Relaxed structures: Li4AlTaO6

One point defect at a time was put into Li4AlTaO6: Li vacancy (5-fold site); Al-on-Li antisite (5-fold site). The perfect cell has 36 atoms. Its lattice was held, and the atoms relaxed.

A neutral Li vacancy (5-fold site) in Li4AlTaO6 (Amm2), 36-atom cell, spin-polarized, relaxed in PBEsol (VASP):
35
Lattice="-3.3021 5.164 3.7885 -3.3021 -5.164 3.7885 5.9487 0 4.2986" pbc="T T T"
O -1.275 1.591 2.806
O -1.26 -1.596 2.927
Li -2.505 3.035 2.916
Al -1.947 0.004 2.979
O 2.281 -0.042 3.092
Li 0.51 2.119 3.132
Al 4.19 -0.016 3.184
O -2.262 -3.568 4.83
O -2.419 -0.038 4.847
O -2.415 3.737 4.808
Li -1.239 -1.805 4.909
O 0.797 -1.554 5.036
O 0.928 1.563 5.012
Ta 1.826 -0.021 5.07
O 3.786 -0.036 5.139
O -4.095 0.003 6.718
Li -2.69 3.078 6.721
Al -2.183 0.003 6.777
Li 0.295 2.108 6.825
O -1.485 -1.593 6.869
O 1.597 -3.581 7.035
Li 0.367 -2.085 6.969
O -1.519 1.599 6.961
O 1.58 3.547 7.014
Li 3.464 -3.068 7.143
O 2.104 -0.016 7.079
Ta -4.621 0.022 8.674
Li -1.457 -1.78 8.838
O -2.624 -0.018 8.793
Li -1.483 1.782 8.884
Li 1.613 -3.41 8.994
O 0.564 -1.541 8.953
Ta 1.551 0.004 9.019
O 0.574 1.561 8.973
Li 1.568 3.406 9.028

A neutral Al-on-Li antisite (5-fold site) in Li4AlTaO6 (Amm2), 36-atom cell, spin-polarized, relaxed in PBEsol (VASP):
36
Lattice="-3.3021 5.164 3.7885 -3.3021 -5.164 3.7885 5.9487 0 4.2986" pbc="T T T"
Al -2.009 -0.02 2.776
O -1.251 -1.581 2.884
Li 0.591 -2.043 3.016
O -1.241 1.571 3.019
Li 0.728 2.02 2.973
O 2.259 0.063 3.109
Al 4.149 0.033 3.236
O -2.295 -3.568 4.816
O -2.365 0.138 4.811
O -2.092 3.342 4.846
Li -1.255 -1.794 4.885
Al -1.263 1.706 4.879
O 0.825 -1.65 4.989
O 0.579 1.607 4.995
Ta 1.691 -0.04 5.059
O 3.705 0.045 5.186
O -4.03 -0.034 6.687
O -1.453 1.562 6.731
O -1.462 -1.598 6.869
Al -2.21 -0.036 6.91
Li 0.376 -2.092 7.005
Li 0.454 2.064 7.008
O 1.595 -3.558 7.056
O 2.086 0.065 7.089
Li 3.462 3.173 7.112
O 1.588 3.607 7.057
Li 3.448 -3.09 7.15
Ta -4.651 0.002 8.669
O -2.649 0.067 8.773
Li -1.495 -1.751 8.877
Li -1.491 1.773 8.921
Li 1.616 -3.35 8.99
O 0.586 -1.591 8.981
Ta 1.516 0.022 9.021
O 0.519 1.58 8.964
Li 1.54 3.358 9.008
